Computed properties of Au2CoIn (P3m1)

This crystal was derived from Au2AgIn (P3m1; itself made from Ag by substitution) by replacing Ag by Co.

The geometry is from PBEsol (VASP, 500 eV cutoff) under symmetry constraints. Values from the machine-learned potential SevenNet-l3i5 follow a separate relaxation.

Computing times, on virtual CPUs of a shared server
Method | k-points | One run
PBEsol (VASP) | 14×14×4 | 4 min on 1 CPU
MS2 (VASP) | 14×14×4 | 8 min on 4 CPUs
SevenNet-l3i5 | n/a | under 1 s on 1 CPU
One run is the wall time to compute the 4-atom cell from scratch, at fixed geometry with those k-points, plus any analysis of its bands, orbitals and charges, which differs between methods.

A machine-learned potential finds that this structure, once disturbed, distorts and gains at least 138 meV per atom. The plasma energy is the unscreened one, from the bands' slopes on the Fermi surface, which was sampled on a fine grid of its own, and not on the k-mesh. It is not the plasmon's energy, which is shifted by transitions between bands. Among metals that have been measured, Drude fits to optical data mostly come within 10% of such values for simple and noble metals. They are up to about 40% lower for transition metals and their compounds, and lower still for strongly correlated ones. The mean over directions is a root mean square. Spin-orbit coupling can matter with Au: in tests on metals with 5d elements, it lowered the plasma energy by 5% typically and 17% at most. Bulk Au2CoIn was computed with parallel spins. At its relaxed geometry under PBEsol, the lower of two antiparallel starts ends within 15 meV per magnetic atom, so the true order is left open.

Formation energy (eV/atom): PBEsol gives 0.203, SevenNet-l3i5 gives 0.263
Spin moment per atom (μB): PBEsol gives 0.38
Volume per atom (Å³): PBEsol gives 16.51, SevenNet-l3i5 gives 17.20
Drude plasma energy (mean over directions), in eV: PBEsol gives 5.13

It has no band gap in PBEsol, and the states at the Fermi level are mainly Co d.

At 0 K, SevenNet-l3i5 finds it unstable, with imaginary vibration in a supercell of 64 atoms (down to 112i cm⁻¹). In PBEsol it is unstable against its elements.

data_Au2CoIn
_symmetry_space_group_name_H-M 'P3m1'
_symmetry_Int_Tables_number 156
_cell_length_a 2.959
_cell_length_b 2.959
_cell_length_c 8.711
_cell_angle_alpha 90
_cell_angle_beta 90
_cell_angle_gamma 120
loop_
_atom_site_label
_atom_site_fract_x
_atom_site_fract_y
_atom_site_fract_z
Co1 0 0 0.9988
In1 0.3333 0.6667 0.2301
Au1 0 0 0.5004
Au2 0.6667 0.3333 0.7707